Relaxed structures: GeS2

In GeS2, one Ge atom in 10 was replaced by Cd or Au. All runs used one cell of 30 atoms, in which the atoms and the lattice relaxed.

Cd substituting for Ge in GeS2 (I-42d), 1 in 10, spin-polarized, relaxed in r2SCAN (VASP):
{"group": "I-4", "cell": {"a": 12.409, "c": 9.39}, "sites": [["Cd", "2a", 0, 0, 0], ["Ge", "2c", 0, 0.5, 0.25], ["Ge", "8g", 0.1025, 0.699, 0.5045], ["Ge", "8g", 0.1075, 0.2038, 0.7408], ["S", "8g", 0.0404, 0.3532, 0.3761], ["S", "8g", 0.0424, 0.8429, 0.6231], ["S", "8g", 0.0571, 0.3484, 0.8668], ["S", "8g", 0.0651, 0.8383, 0.1364], ["S", "8g", 0.2478, 0.75, 0.892]]}

Cd substituting for Ge in GeS2 (I-42d), 1 in 10, spin-polarized, relaxed in PBEsol (GPAW) (doubtful):
{"group": "I-4", "cell": {"a": 12.078, "c": 9.429}, "sites": [["Cd", "2a", 0, 0, 0], ["Ge", "2c", 0, 0.5, 0.25], ["Ge", "8g", 0.1027, 0.7, 0.5036], ["Ge", "8g", 0.1067, 0.2032, 0.7442], ["S", "8g", 0.0454, 0.8492, 0.6242], ["S", "8g", 0.0467, 0.3494, 0.3752], ["S", "8g", 0.0513, 0.352, 0.8688], ["S", "8g", 0.0619, 0.8331, 0.1326], ["S", "8g", 0.2421, 0.7517, 0.8896]]}

Au substituting for Ge in GeS2 (I-42d), 1 in 10, spin-polarized, relaxed in r2SCAN (VASP):
{"group": "I-4", "cell": {"a": 13.167, "c": 8.476}, "sites": [["Au", "2a", 0, 0, 0], ["Ge", "2c", 0, 0.5, 0.25], ["Ge", "8g", 0.0916, 0.7038, 0.5024], ["Ge", "8g", 0.1046, 0.2028, 0.763], ["S", "8g", 0.036, 0.8413, 0.6318], ["S", "8g", 0.0431, 0.3563, 0.3737], ["S", "8g", 0.0686, 0.355, 0.8637], ["S", "8g", 0.081, 0.8483, 0.0728], ["S", "8g", 0.2307, 0.7538, 0.3747]]}

Au substituting for Ge in GeS2 (I-42d), 1 in 10, spin-polarized, relaxed in PBEsol (GPAW):
{"group": "I-4", "cell": {"a": 13.091, "c": 8.373}, "sites": [["Au", "2a", 0, 0, 0], ["Ge", "2c", 0, 0.5, 0.25], ["Ge", "8g", 0.0909, 0.7041, 0.5019], ["Ge", "8g", 0.1043, 0.2039, 0.7647], ["S", "8g", 0.0365, 0.8445, 0.6314], ["S", "8g", 0.0466, 0.3549, 0.3729], ["S", "8g", 0.0665, 0.359, 0.861], ["S", "8g", 0.0845, 0.8467, 0.0627], ["S", "8g", 0.2332, 0.7519, 0.3736]]}
